Relaxed structures: LaNbO4

Biaxial strain was applied to LaNbO4 in the (001) plane. Positive strain is tensile. The atoms and the rest of the lattice relaxed, so that the only stress is the imposed one.

LaNbO4 (C2/c), -1.5% biaxial strain in the (001) plane, relaxed in PBEsol (VASP):
{"group": "C2/c", "cell": {"a": 7.133, "b": 11.238, "c": 5.135, "beta": 128.98}, "sites": [["La", "4e", 0, 0.3686, 0.25], ["Nb", "4e", 0, 0.0973, 0.75], ["O", "8f", 0.1487, 0.2062, 0.661], ["O", "8f", 0.2316, 0.0316, 0.1967]]}

LaNbO4 (C2/c), +1.5% biaxial strain in the (001) plane, relaxed in PBEsol (VASP):
{"group": "C2/c", "cell": {"a": 7.35, "b": 11.581, "c": 5.185, "beta": 131.49}, "sites": [["La", "4e", 0, 0.3705, 0.25], ["Nb", "4e", 0, 0.1043, 0.75], ["O", "8f", 0.1493, 0.2039, 0.6594], ["O", "8f", 0.2391, 0.032, 0.1868]]}

LaNbO4 (C2/c), +3% biaxial strain in the (001) plane, relaxed in PBEsol (VASP):
{"group": "C2/c", "cell": {"a": 7.461, "b": 11.752, "c": 5.253, "beta": 133.24}, "sites": [["La", "4e", 0, 0.3727, 0.25], ["Nb", "4e", 0, 0.1134, 0.75], ["O", "8f", 0.1521, 0.2058, 0.6585], ["O", "8f", 0.2447, 0.0351, 0.1724]]}

LaNbO4 (C2/c), +3% biaxial strain in the (001) plane, other dimensions held, relaxed in PBEsol (VASP):
{"group": "C2/c", "cell": {"a": 7.459, "b": 11.752, "c": 5.216, "beta": 131.01}, "sites": [["La", "4e", 0, 0.3712, 0.75], ["Nb", "4e", 0, 0.1062, 0.25], ["O", "8f", 0.147, 0.2024, 0.1538], ["O", "8f", 0.2403, 0.0346, 0.6778]]}
